Relaxed structures: Ti3NbFe

Hydrostatic pressure was applied to Ti3NbFe. The atoms and the lattice relaxed at each pressure.

Ti3NbFe (C2/m), relaxed in PBEsol (VASP):
{"group": "C2/m", "cell": {"a": 15.579, "b": 2.972, "c": 6.627, "beta": 102.44}, "sites": [["Fe", "4i", 0.0984, 0.5, 0.0543], ["Nb", "4i", 0.0997, 0.5, 0.5484], ["Ti", "4i", 0.0016, 0, 0.2157], ["Ti", "4i", 0.189, 0, 0.8768], ["Ti", "4i", 0.198, 0, 0.3251]]}

Ti3NbFe (C2/m), at 2 GPa, relaxed in r2SCAN (VASP):
{"group": "C2/m", "cell": {"a": 15.664, "b": 2.984, "c": 6.722, "beta": 102.73}, "sites": [["Fe", "4i", 0.098, 0.5, 0.0542], ["Nb", "4i", 0.0995, 0.5, 0.5478], ["Ti", "4i", 0.0019, 0, 0.2143], ["Ti", "4i", 0.188, 0, 0.8799], ["Ti", "4i", 0.1991, 0, 0.3242]]}

Ti3NbFe (C2/m), at 2 GPa, relaxed in PBEsol (VASP):
{"group": "C2/m", "cell": {"a": 15.519, "b": 2.962, "c": 6.592, "beta": 102.4}, "sites": [["Fe", "4i", 0.0984, 0.5, 0.0542], ["Nb", "4i", 0.0998, 0.5, 0.5485], ["Ti", "4i", 0.0015, 0, 0.216], ["Ti", "4i", 0.1893, 0, 0.8764], ["Ti", "4i", 0.1981, 0, 0.3254]]}

Ti3NbFe (C2/m), at 4 GPa, relaxed in r2SCAN (VASP):
{"group": "C2/m", "cell": {"a": 15.602, "b": 2.973, "c": 6.687, "beta": 102.71}, "sites": [["Fe", "4i", 0.0981, 0.5, 0.0542], ["Nb", "4i", 0.0995, 0.5, 0.5479], ["Ti", "4i", 0.0018, 0, 0.2146], ["Ti", "4i", 0.1883, 0, 0.8794], ["Ti", "4i", 0.1991, 0, 0.3244]]}

Ti3NbFe (C2/m), at 4 GPa, relaxed in PBEsol (VASP):
{"group": "C2/m", "cell": {"a": 15.46, "b": 2.952, "c": 6.559, "beta": 102.37}, "sites": [["Fe", "4i", 0.0985, 0.5, 0.0541], ["Nb", "4i", 0.0998, 0.5, 0.5486], ["Ti", "4i", 0.0014, 0, 0.2163], ["Ti", "4i", 0.1896, 0, 0.8759], ["Ti", "4i", 0.1981, 0, 0.3257]]}

Ti3NbFe (C2/m), at 6 GPa, relaxed in r2SCAN (VASP):
{"group": "C2/m", "cell": {"a": 15.544, "b": 2.963, "c": 6.654, "beta": 102.69}, "sites": [["Fe", "4i", 0.0981, 0.5, 0.0541], ["Nb", "4i", 0.0996, 0.5, 0.548], ["Ti", "4i", 0.0017, 0, 0.2149], ["Ti", "4i", 0.1885, 0, 0.8789], ["Ti", "4i", 0.1991, 0, 0.3247]]}

Ti3NbFe (C2/m), at 6 GPa, relaxed in PBEsol (VASP):
{"group": "C2/m", "cell": {"a": 15.405, "b": 2.942, "c": 6.526, "beta": 102.34}, "sites": [["Fe", "4i", 0.0985, 0.5, 0.054], ["Nb", "4i", 0.0999, 0.5, 0.5487], ["Ti", "4i", 0.0013, 0, 0.2166], ["Ti", "4i", 0.1899, 0, 0.8754], ["Ti", "4i", 0.1981, 0, 0.326]]}

Ti3NbFe (C2/m), at 8 GPa, relaxed in r2SCAN (VASP):
{"group": "C2/m", "cell": {"a": 15.492, "b": 2.954, "c": 6.622, "beta": 102.66}, "sites": [["Fe", "4i", 0.0982, 0.5, 0.0541], ["Nb", "4i", 0.0996, 0.5, 0.5481], ["Ti", "4i", 0.0016, 0, 0.2152], ["Ti", "4i", 0.1888, 0, 0.8784], ["Ti", "4i", 0.199, 0, 0.325]]}

Ti3NbFe (C2/m), at 8 GPa, relaxed in PBEsol (VASP):
{"group": "C2/m", "cell": {"a": 15.351, "b": 2.933, "c": 6.494, "beta": 102.31}, "sites": [["Fe", "4i", 0.0986, 0.5, 0.0539], ["Nb", "4i", 0.0999, 0.5, 0.5487], ["Ti", "4i", 0.0013, 0, 0.217], ["Ti", "4i", 0.1902, 0, 0.875], ["Ti", "4i", 0.1981, 0, 0.3263]]}
